Relaxed structures: Sc2AlIn3N6

In Sc2AlIn3N6, every In atom was replaced by Ga or Y. Each began in the structure of Sc2AlIn3N6, and the atoms and the lattice relaxed within its symmetry.

Sc2AlIn3N6 (P2/m), relaxed in LDA (CP2K):
{"group": "P2/m", "cell": {"a": 5.486, "b": 3.167, "c": 7.749, "beta": 90.25}, "sites": [["Al", "1e", 0.5, 0.5, 0], ["In", "1a", 0, 0, 0], ["In", "2n", 0.1707, 0.5, 0.6693], ["N", "1c", 0, 0, 0.5], ["N", "1h", 0.5, 0.5, 0.5], ["N", "2m", 0.351, 0, 0.8492], ["N", "2n", 0.1928, 0.5, 0.1638], ["Sc", "2m", 0.3357, 0, 0.3288]]}

Sc2AlGa3N6 (P2/m), relaxed in r2SCAN (VASP):
{"group": "P2/m", "cell": {"a": 5.247, "b": 3.056, "c": 7.47, "beta": 90.22}, "sites": [["Al", "1e", 0.5, 0.5, 0], ["Ga", "1a", 0, 0, 0], ["Ga", "2n", 0.1689, 0.5, 0.6705], ["N", "1c", 0, 0, 0.5], ["N", "1h", 0.5, 0.5, 0.5], ["N", "2m", 0.3277, 0, 0.8434], ["N", "2n", 0.1689, 0.5, 0.1549], ["Sc", "2m", 0.3303, 0, 0.3283]]}

Sc2AlGa3N6 (P2/m), relaxed in PBEsol (VASP):
{"group": "P2/m", "cell": {"a": 5.233, "b": 3.049, "c": 7.449, "beta": 90.3}, "sites": [["Al", "1e", 0.5, 0.5, 0], ["Ga", "1a", 0, 0, 0], ["Ga", "2n", 0.169, 0.5, 0.6697], ["N", "1c", 0, 0, 0.5], ["N", "1h", 0.5, 0.5, 0.5], ["N", "2m", 0.3271, 0, 0.8429], ["N", "2n", 0.17, 0.5, 0.1554], ["Sc", "2m", 0.3305, 0, 0.3282]]}

Sc2AlGa3N6 (P2/m), relaxed in LDA (CP2K):
{"group": "P2/m", "cell": {"a": 5.193, "b": 3.027, "c": 7.395, "beta": 90.32}, "sites": [["Al", "1e", 0.5, 0.5, 0], ["Ga", "1a", 0, 0, 0], ["Ga", "2n", 0.1696, 0.5, 0.6692], ["N", "1c", 0, 0, 0.5], ["N", "1h", 0.5, 0.5, 0.5], ["N", "2m", 0.3274, 0, 0.8427], ["N", "2n", 0.1715, 0.5, 0.1557], ["Sc", "2m", 0.3305, 0, 0.328]]}

Sc2AlY3N6 (P2/m), relaxed in r2SCAN (VASP):
{"group": "P2/m", "cell": {"a": 5.717, "b": 3.283, "c": 8.045, "beta": 90.53}, "sites": [["Al", "1e", 0.5, 0.5, 0], ["N", "1c", 0, 0, 0.5], ["N", "1h", 0.5, 0.5, 0.5], ["N", "2m", 0.358, 0, 0.8476], ["N", "2n", 0.1854, 0.5, 0.1677], ["Sc", "2m", 0.3368, 0, 0.3269], ["Y", "1a", 0, 0, 0], ["Y", "2n", 0.1741, 0.5, 0.6686]]}

Sc2AlY3N6 (P2/m), relaxed in PBEsol (VASP):
{"group": "P2/m", "cell": {"a": 5.673, "b": 3.261, "c": 7.994, "beta": 90.67}, "sites": [["Al", "1e", 0.5, 0.5, 0], ["N", "1c", 0, 0, 0.5], ["N", "1h", 0.5, 0.5, 0.5], ["N", "2m", 0.3581, 0, 0.8471], ["N", "2n", 0.1837, 0.5, 0.1689], ["Sc", "2m", 0.3353, 0, 0.3287], ["Y", "1a", 0, 0, 0], ["Y", "2n", 0.1744, 0.5, 0.6696]]}

Sc2AlY3N6 (P2/m), relaxed in LDA (CP2K):
{"group": "P2/m", "cell": {"a": 5.624, "b": 3.233, "c": 7.925, "beta": 90.68}, "sites": [["Al", "1e", 0.5, 0.5, 0], ["N", "1c", 0, 0, 0.5], ["N", "1h", 0.5, 0.5, 0.5], ["N", "2m", 0.3581, 0, 0.847], ["N", "2n", 0.1842, 0.5, 0.1691], ["Sc", "2m", 0.3353, 0, 0.329], ["Y", "1a", 0, 0, 0], ["Y", "2n", 0.1744, 0.5, 0.6699]]}

Sc2AlGa3N6 (P2/m), held on the lattice of Sc2AlIn3N6, relaxed in r2SCAN (VASP):
{"group": "P2/m", "cell": {"a": 5.546, "b": 3.199, "c": 7.83, "beta": 90.19}, "sites": [["Al", "1e", 0.5, 0.5, 0], ["Ga", "1a", 0, 0, 0], ["Ga", "2n", 0.2078, 0.5, 0.6613], ["N", "1c", 0, 0, 0.5], ["N", "1h", 0.5, 0.5, 0.5], ["N", "2m", 0.3046, 0, 0.8251], ["N", "2n", 0.2089, 0.5, 0.1395], ["Sc", "2m", 0.315, 0, 0.3243]]}

Sc2AlGa3N6 (P2/m), held on the lattice of Sc2AlIn3N6, relaxed in PBEsol (VASP):
{"group": "P2/m", "cell": {"a": 5.523, "b": 3.187, "c": 7.802, "beta": 90.27}, "sites": [["Al", "1e", 0.5, 0.5, 0], ["Ga", "1a", 0, 0, 0], ["Ga", "2n", 0.206, 0.5, 0.6622], ["N", "1c", 0, 0, 0.5], ["N", "1h", 0.5, 0.5, 0.5], ["N", "2m", 0.3049, 0, 0.8265], ["N", "2n", 0.2074, 0.5, 0.1417], ["Sc", "2m", 0.3144, 0, 0.3254]]}

Sc2AlGa3N6 (P2/m), held on the lattice of Sc2AlIn3N6, relaxed in LDA (CP2K):
{"group": "P2/m", "cell": {"a": 5.486, "b": 3.167, "c": 7.749, "beta": 90.25}, "sites": [["Al", "1e", 0.5, 0.5, 0], ["Ga", "1a", 0, 0, 0], ["Ga", "2n", 0.2058, 0.5, 0.6614], ["N", "1c", 0, 0, 0.5], ["N", "1h", 0.5, 0.5, 0.5], ["N", "2m", 0.3049, 0, 0.8262], ["N", "2n", 0.2092, 0.5, 0.1419], ["Sc", "2m", 0.3149, 0, 0.3251]]}
